Relaxed structures: Pd5Zn

In Pd5Zn, a fraction x of the Zn atoms was replaced by Ag. Every composition used one cell of 12 atoms with 2 of these sites, and the atoms and the lattice relaxed.

Pd5Zn (C2/m), relaxed in r2SCAN (our DFT code):
{"group": "C2/m", "cell": {"a": 4.766, "b": 8.243, "c": 4.759, "beta": 109.88}, "sites": [["Pd", "2a", 0, 0, 0], ["Pd", "4g", 0, 0.3358, 0], ["Pd", "4h", 0, 0.1663, 0.5], ["Zn", "2d", 0, 0.5, 0.5]]}

Pd5Zn (C2/m), relaxed in SG4 (VASP):
{"group": "C2/m", "cell": {"a": 4.728, "b": 8.18, "c": 4.722, "beta": 109.86}, "sites": [["Pd", "2a", 0, 0, 0], ["Pd", "4g", 0, 0.3352, 0], ["Pd", "4h", 0, 0.1663, 0.5], ["Zn", "2d", 0, 0.5, 0.5]]}

Pd5Zn (C2/m), relaxed in r2SCAN+SOC (our DFT code):
{"group": "C2/m", "cell": {"a": 4.764, "b": 8.247, "c": 4.757, "beta": 109.78}, "sites": [["Pd", "2a", 0, 0, 0], ["Pd", "4g", 0, 0.3358, 0], ["Pd", "4h", 0, 0.1663, 0.5], ["Zn", "2d", 0, 0.5, 0.5]]}

Pd5Zn (C2/m), relaxed in HSE06 (our DFT code):
{"group": "C2/m", "cell": {"a": 4.794, "b": 8.245, "c": 4.777, "beta": 110.55}, "sites": [["Pd", "2a", 0, 0, 0], ["Pd", "4g", 0, 0.3361, 0], ["Pd", "4h", 0, 0.1664, 0.5], ["Zn", "2d", 0, 0.5, 0.5]]}

Pd5Zn (C2/m), relaxed in HISS (our DFT code):
{"group": "C2/m", "cell": {"a": 4.806, "b": 8.24, "c": 4.776, "beta": 111.03}, "sites": [["Pd", "2a", 0, 0, 0], ["Pd", "4g", 0, 0.3364, 0], ["Pd", "4h", 0, 0.1665, 0.5], ["Zn", "2d", 0, 0.5, 0.5]]}

Pd10ZnAg (C2/m), relaxed in PBEsol (our DFT code):
{"group": "C2/m", "cell": {"a": 9.082, "b": 8.212, "c": 4.762, "beta": 99.52}, "sites": [["Ag", "2c", 0, 0, 0.5], ["Pd", "4g", 0, 0.1703, 0], ["Pd", "4h", 0, 0.3372, 0.5], ["Pd", "4i", 0.2473, 0.5, 0.7578], ["Pd", "8j", 0.2464, 0.3335, 0.25], ["Zn", "2b", 0, 0.5, 0]]}

Pd10ZnAg (C2/m), relaxed in SG4 (VASP):
{"group": "C2/m", "cell": {"a": 9.077, "b": 8.209, "c": 4.76, "beta": 99.53}, "sites": [["Ag", "2c", 0, 0, 0.5], ["Pd", "4g", 0, 0.1701, 0], ["Pd", "4h", 0, 0.3371, 0.5], ["Pd", "4i", 0.2474, 0.5, 0.7576], ["Pd", "8j", 0.2465, 0.3334, 0.25], ["Zn", "2b", 0, 0.5, 0]]}

Pd10ZnAg (C2/m), relaxed in r2SCAN+SOC (our DFT code):
{"group": "C2/m", "cell": {"a": 9.155, "b": 8.278, "c": 4.805, "beta": 99.45}, "sites": [["Ag", "2c", 0, 0, 0.5], ["Pd", "4g", 0, 0.1708, 0], ["Pd", "4h", 0, 0.3376, 0.5], ["Pd", "4i", 0.247, 0.5, 0.759], ["Pd", "8j", 0.2459, 0.3338, 0.2501], ["Zn", "2b", 0, 0.5, 0]]}

Pd10ZnAg (C2/m), relaxed in HSE06 (our DFT code):
{"group": "C2/m", "cell": {"a": 9.096, "b": 8.232, "c": 4.868, "beta": 97.8}, "sites": [["Ag", "2c", 0, 0, 0.5], ["Pd", "4g", 0, 0.171, 0], ["Pd", "4h", 0, 0.3377, 0.5], ["Pd", "4i", 0.2467, 0.5, 0.7602], ["Pd", "8j", 0.2454, 0.3343, 0.251], ["Zn", "2b", 0, 0.5, 0]]}

Pd10ZnAg (C2/m), relaxed in HISS (our DFT code):
{"group": "C2/m", "cell": {"a": 9.055, "b": 8.222, "c": 4.887, "beta": 97.19}, "sites": [["Ag", "2c", 0, 0, 0.5], ["Pd", "4g", 0, 0.1712, 0], ["Pd", "4h", 0, 0.3379, 0.5], ["Pd", "4i", 0.2461, 0.5, 0.7609], ["Pd", "8j", 0.2451, 0.3347, 0.2516], ["Zn", "2b", 0, 0.5, 0]]}

Pd5Ag (C2/m), relaxed in r2SCAN (our DFT code):
{"group": "C2/m", "cell": {"a": 4.833, "b": 8.34, "c": 4.837, "beta": 109.89}, "sites": [["Ag", "2d", 0, 0.5, 0.5], ["Pd", "2a", 0, 0, 0], ["Pd", "4g", 0, 0.3311, 0], ["Pd", "4h", 0, 0.1659, 0.5]]}

Pd5Ag (C2/m), relaxed in PBEsol (our DFT code):
{"group": "C2/m", "cell": {"a": 4.788, "b": 8.261, "c": 4.794, "beta": 109.81}, "sites": [["Ag", "2d", 0, 0.5, 0.5], ["Pd", "2a", 0, 0, 0], ["Pd", "4g", 0, 0.3312, 0], ["Pd", "4h", 0, 0.166, 0.5]]}

Pd5Ag (C2/m), relaxed in SG4 (VASP):
{"group": "C2/m", "cell": {"a": 4.784, "b": 8.259, "c": 4.79, "beta": 109.78}, "sites": [["Ag", "2d", 0, 0.5, 0.5], ["Pd", "2a", 0, 0, 0], ["Pd", "4g", 0, 0.3312, 0], ["Pd", "4h", 0, 0.166, 0.5]]}

Pd5Ag (C2/m), relaxed in r2SCAN+SOC (our DFT code):
{"group": "C2/m", "cell": {"a": 4.832, "b": 8.345, "c": 4.835, "beta": 109.81}, "sites": [["Ag", "2d", 0, 0.5, 0.5], ["Pd", "2a", 0, 0, 0], ["Pd", "4g", 0, 0.3311, 0], ["Pd", "4h", 0, 0.166, 0.5]]}

Pd5Ag (C2/m), relaxed in HSE06 (our DFT code):
{"group": "C2/m", "cell": {"a": 4.924, "b": 8.25, "c": 4.922, "beta": 112.69}, "sites": [["Ag", "2d", 0, 0.5, 0.5], ["Pd", "2a", 0, 0, 0], ["Pd", "4g", 0, 0.3322, 0], ["Pd", "4h", 0, 0.1651, 0.5]]}

Pd5Ag (C2/m), relaxed in HISS (our DFT code):
{"group": "C2/m", "cell": {"a": 4.947, "b": 8.237, "c": 4.941, "beta": 113.52}, "sites": [["Ag", "2d", 0, 0.5, 0.5], ["Pd", "2a", 0, 0, 0], ["Pd", "4g", 0, 0.333, 0], ["Pd", "4h", 0, 0.1648, 0.5]]}
